Relaxed structures: MnBi

Biaxial strain was applied to MnBi in the (0001) plane. Positive strain is tensile. The atoms and the rest of the lattice relaxed, so that the only stress is the imposed one.

MnBi (P63/mmc), spin-polarized, relaxed in PBEsol (GPAW):
{"group": "P6_3/mmc", "cell": {"a": 4.212, "c": 5.633}, "sites": [["Bi", "2c", "1/3", "2/3", 0.25], ["Mn", "2a", 0, 0, 0]]}

MnBi (P63/mmc), spin-polarized, relaxed in rVV10 (VASP):
{"group": "P6_3/mmc", "cell": {"a": 4.355, "c": 5.769}, "sites": [["Bi", "2c", "1/3", "2/3", 0.25], ["Mn", "2a", 0, 0, 0]]}

MnBi (P63/mmc), spin-polarized, relaxed in AM05 (SIESTA):
{"group": "P6_3/mmc", "cell": {"a": 4.23, "c": 5.643}, "sites": [["Bi", "2c", "1/3", "2/3", 0.25], ["Mn", "2a", 0, 0, 0]]}

MnBi (P63/mmc), -1.2% biaxial strain in the (0001) plane, spin-polarized, relaxed in PBEsol (GPAW):
{"group": "P6_3/mmc", "cell": {"a": 4.161, "c": 5.693}, "sites": [["Bi", "2c", "1/3", "2/3", 0.25], ["Mn", "2a", 0, 0, 0]]}

MnBi (P63/mmc), -1.2% biaxial strain in the (0001) plane, spin-polarized, relaxed in rVV10 (VASP):
{"group": "P6_3/mmc", "cell": {"a": 4.302, "c": 5.831}, "sites": [["Bi", "2c", "1/3", "2/3", 0.25], ["Mn", "2a", 0, 0, 0]]}

MnBi (P63/mmc), -1.2% biaxial strain in the (0001) plane, spin-polarized, relaxed in AM05 (SIESTA):
{"group": "P6_3/mmc", "cell": {"a": 4.18, "c": 5.701}, "sites": [["Bi", "2c", "1/3", "2/3", 0.25], ["Mn", "2a", 0, 0, 0]]}

MnBi (P63/mmc), +1.2% biaxial strain in the (0001) plane, spin-polarized, relaxed in PBEsol (GPAW):
{"group": "P6_3/mmc", "cell": {"a": 4.262, "c": 5.577}, "sites": [["Bi", "2c", "1/3", "2/3", 0.25], ["Mn", "2a", 0, 0, 0]]}

MnBi (P63/mmc), +1.2% biaxial strain in the (0001) plane, spin-polarized, relaxed in rVV10 (VASP):
{"group": "P6_3/mmc", "cell": {"a": 4.407, "c": 5.713}, "sites": [["Bi", "2c", "1/3", "2/3", 0.25], ["Mn", "2a", 0, 0, 0]]}

MnBi (P63/mmc), +1.2% biaxial strain in the (0001) plane, spin-polarized, relaxed in AM05 (SIESTA):
{"group": "P6_3/mmc", "cell": {"a": 4.282, "c": 5.596}, "sites": [["Bi", "2c", "1/3", "2/3", 0.25], ["Mn", "2a", 0, 0, 0]]}

MnBi (P63/mmc), +2.4% biaxial strain in the (0001) plane, spin-polarized, relaxed in PBEsol (GPAW):
{"group": "P6_3/mmc", "cell": {"a": 4.313, "c": 5.528}, "sites": [["Bi", "2c", "1/3", "2/3", 0.25], ["Mn", "2a", 0, 0, 0]]}

MnBi (P63/mmc), +2.4% biaxial strain in the (0001) plane, spin-polarized, relaxed in rVV10 (VASP):
{"group": "P6_3/mmc", "cell": {"a": 4.459, "c": 5.662}, "sites": [["Bi", "2c", "1/3", "2/3", 0.25], ["Mn", "2a", 0, 0, 0]]}

MnBi (P63/mmc), +2.4% biaxial strain in the (0001) plane, spin-polarized, relaxed in AM05 (SIESTA):
{"group": "P6_3/mmc", "cell": {"a": 4.332, "c": 5.551}, "sites": [["Bi", "2c", "1/3", "2/3", 0.25], ["Mn", "2a", 0, 0, 0]]}

MnBi (P63/mmc), +2.4% biaxial strain in the (0001) plane, other dimensions held, spin-polarized, relaxed in PBEsol (GPAW):
{"group": "P6_3/mmc", "cell": {"a": 4.313, "c": 5.632}, "sites": [["Bi", "2c", "1/3", "2/3", 0.25], ["Mn", "2a", 0, 0, 0]]}

MnBi (P63/mmc), +2.4% biaxial strain in the (0001) plane, other dimensions held, spin-polarized, relaxed in rVV10 (VASP):
{"group": "P6_3/mmc", "cell": {"a": 4.459, "c": 5.769}, "sites": [["Bi", "2c", "1/3", "2/3", 0.25], ["Mn", "2a", 0, 0, 0]]}

MnBi (P63/mmc), +2.4% biaxial strain in the (0001) plane, other dimensions held, spin-polarized, relaxed in AM05 (SIESTA):
{"group": "P6_3/mmc", "cell": {"a": 4.332, "c": 5.642}, "sites": [["Bi", "2c", "1/3", "2/3", 0.25], ["Mn", "2a", 0, 0, 0]]}
